Relaxed structures: Sn3Ge3N8

In Sn3Ge3N8, one N atom in 16 (next to 3 Sn) was replaced by C or S. All runs used one cell of 28 atoms, in which the atoms and the lattice relaxed.

C substituting for N (next to 3 Sn) in Sn3Ge3N8 (P-6), 1 in 16, spin-polarized, relaxed in PBEsol (Quantum ESPRESSO):
{"group": "P-6", "cell": {"a": 8.496, "c": 6.461}, "sites": [["C", "1e", "2/3", "1/3", 0], ["Ge", "6l", 0.1668, 0.7458, 0.2504], ["N", "1f", "2/3", "1/3", 0.5], ["N", "2h", "1/3", "2/3", 0.2515], ["N", "3j", 0.0376, 0.6748, 0], ["N", "3k", 0.0321, 0.6645, 0.5], ["N", "6l", 0.0046, 0.286, 0.2518], ["Sn", "3j", 0.3872, 0.153, 0], ["Sn", "3k", 0.3918, 0.1546, 0.5]]}

S substituting for N (next to 3 Sn) in Sn3Ge3N8 (P-6), 1 in 16, relaxed in PBEsol (Quantum ESPRESSO):
{"group": "P-6", "cell": {"a": 8.597, "c": 6.556}, "sites": [["Ge", "6l", 0.1667, 0.4233, 0.2445], ["N", "1e", "2/3", "1/3", 0], ["N", "2h", "1/3", "2/3", 0.2487], ["N", "3j", 0.0303, 0.3726, 0], ["N", "3k", 0.0455, 0.3584, 0.5], ["N", "6l", 0.0083, 0.7232, 0.2401], ["S", "1f", "2/3", "1/3", 0.5], ["Sn", "3j", 0.3983, 0.2393, 0], ["Sn", "3k", 0.3389, 0.2068, 0.5]]}
